Crystal record: Co3Zn2 (P4/mmm)

This crystal was modelled from Co3Ga2 (P4/mmm) by replacing Ga by Zn.

r2SCAN: meta-GGA DFT (VASP), gave the structure
PBEsol: plane-wave DFT (VASP), relaxed for itself
MACE-MPA-0: machine-learned potential, relaxed for itself

Computing times, on virtual CPUs of a shared Intel Xeon server
Method | k-points | One run
r2SCAN (VASP) | 11×11×2 | 3.4 min on 16 CPUs
PBEsol (VASP) | 11×11×2 | 94 s on 8 CPUs
MACE-MPA-0 | n/a | under 1 s on 1 CPU
One run is the wall time to compute the 10-atom cell from scratch, at fixed geometry with those k-points, plus any analysis of its bands, orbitals and charges, which differs between methods.

The cell's proportions changed by 34% as it relaxed. In a related crystal, the spin moment per atom and density of states at E_F still moved on a denser k-mesh. r2SCAN tends to overstate a metal's moments. The density of states is a broadened average over interpolated bands, and can be 20% or more from the value at the Fermi level itself. The spins were started parallel, and another order may lie lower.

{"space_group": "P4/mmm (No. 123)", "abc_angstrom": [2.597, 2.597, 17.54], "angles": [90, 90, 90], "sites": [["Co", "1a", 0, 0, 0], ["Co", "1d", 0.5, 0.5, 0.5], ["Co", "2g", 0, 0, 0.203], ["Co", "2g", 0, 0, 0.4073], ["Zn", "2h", 0.5, 0.5, 0.1014], ["Zn", "2h", 0.5, 0.5, 0.3044]]}

Property | Method and value
Formation energy (eV/atom) | r2SCAN gives −0.014, PBEsol gives 0.023, MACE-MPA-0 gives 0.025
Spin moment per atom (μB) | r2SCAN gives 0.94, PBEsol gives 0.75
Volume per atom (Å³) | r2SCAN gives 11.83, PBEsol gives 11.32, MACE-MPA-0 gives 11.98
Bulk modulus (GPa) | MACE-MPA-0 gives 150
Density of states at E_F (states/eV per atom) | r2SCAN gives 0.41, PBEsol gives 1.39

It has no band gap in r2SCAN, and the states at the Fermi level are mainly Co d.

At 0 K, MACE-MPA-0 finds no imaginary vibration at the zone centre.